Relaxed structures: PbGeC2

A uniaxial stress strained PbGeC2 along [110]. Positive strain is tensile. Indices refer to the conventional cell of the ordered crystal (P-4m2). The atoms and the rest of the lattice relaxed, so that the only stress is the imposed one.

PbGeC2 (P-4m2), -2% uniaxial strain along [110], relaxed in PBEsol (Quantum ESPRESSO):
{"group": "C222", "cell": {"a": 4.781, "b": 4.91, "c": 5.002}, "sites": [["C", "4k", 0.25, 0.25, 0.2112], ["Ge", "2a", 0, 0, 0], ["Pb", "2c", 0, 0.5, 0.5]]}

PbGeC2 (P-4m2), -1% uniaxial strain along [110], relaxed in PBEsol (Quantum ESPRESSO):
{"group": "C222", "cell": {"a": 4.829, "b": 4.894, "c": 4.987}, "sites": [["C", "4k", 0.25, 0.25, 0.2111], ["Ge", "2a", 0, 0, 0], ["Pb", "2c", 0, 0.5, 0.5]]}

PbGeC2 (P-4m2), +1% uniaxial strain along [110], relaxed in PBEsol (Quantum ESPRESSO):
{"group": "C222", "cell": {"a": 4.863, "b": 4.927, "c": 4.959}, "sites": [["C", "4k", 0.25, 0.25, 0.7889], ["Ge", "2a", 0, 0, 0], ["Pb", "2c", 0, 0.5, 0.5]]}

PbGeC2 (P-4m2), +2% uniaxial strain along [110], relaxed in PBEsol (Quantum ESPRESSO):
{"group": "C222", "cell": {"a": 4.849, "b": 4.976, "c": 4.946}, "sites": [["C", "4k", 0.25, 0.25, 0.789], ["Ge", "2a", 0, 0, 0], ["Pb", "2c", 0, 0.5, 0.5]]}

PbGeC2 (P-4m2), +2% uniaxial strain along [110], other dimensions held, relaxed in PBEsol (Quantum ESPRESSO):
{"group": "C222", "cell": {"a": 4.878, "b": 4.976, "c": 4.973}, "sites": [["C", "4k", 0.25, 0.25, 0.7888], ["Ge", "2a", 0, 0, 0], ["Pb", "2c", 0, 0.5, 0.5]]}
